CoPtNi2Si5 (Imm2)

The starting structure is that of NiSi2 (Fm-3m), with 1/3 of the Ni replaced by Co and 1/6 of the Si replaced by Pt in one ordered arrangement.

How was it computed?
Structure relaxed by r2SCAN in the program VASP. Also run on that structure: the hybrid HSE06 (VASP). Relaxed separately: PBEsol (VASP) and the machine-learned potential PET-OMat-S.

Computing times, on virtual CPUs of a shared AMD EPYC server
Method | k-points | One run
r2SCAN (VASP) | 9×9×9 | not given
r2SCAN (GPAW) | 9×9×9 | 24 min on 8 CPUs
PBEsol (VASP) | 9×9×9 | not given
TM (VASP) | 9×9×9 | not given
r2SCAN+rVV10 (VASP) | 9×9×9 | not given
HSE06 (VASP) | 8×8×8 | not given
PET-OMat-S | n/a | under 1 s on 1 CPU
One run is the wall time to compute the 9-atom cell from scratch, at fixed geometry with those k-points, plus any analysis of its bands, orbitals and charges, which differs between methods. HSE06 (VASP) takes its exact exchange from every second k-point along each axis.

The properties listed below are for a state with no moment on Co or Ni. HSE06 tends to make a metal's bands too wide and its moments too large, so a GGA is often nearer to measurement. The density of states is a broadened average over interpolated bands, and can be 20% or more from the value at the Fermi level itself.

Where are the atoms?
The crystal is orthorhombic (Imm2). Its primitive cell in POSCAR format:
CoPtNi2Si5
1.0
0 3.7873 0
3.7782 0 0
-1.8891 1.8937 -8.357
Si Co Ni Pt
5 1 2 1
Direct
0.9139 0.5861 0.1723
0.7465 0.7535 0.5069
0.2496 0.2504 0.5008
0.0891 0.4109 0.8217
0.5844 0.9156 0.8311
0.3203 0.6797 0.3595
0.0135 0.9865 0.973
0.6659 0.3341 0.6681
0.4168 0.0832 0.1665

What is known of its stability?
At 0 K, PET-OMat-S finds it unstable against strain.

What does the calculation predict?
Property | Method and value
Formation energy (eV/atom) | r2SCAN gives −0.345, PBEsol gives −0.451, PET-OMat-S gives −0.362
Volume per atom (Å³) | r2SCAN gives 13.29, PBEsol gives 13.23, PET-OMat-S gives 13.62
Density of states at E_F (states/eV per atom) | r2SCAN gives 0.37, HSE06 gives 0.27, PBEsol gives 0.39

It has no band gap in r2SCAN. It has none in HSE06 either. The tight-binding model GFN1-xTB has no result, as it relaxes the parent to another structure.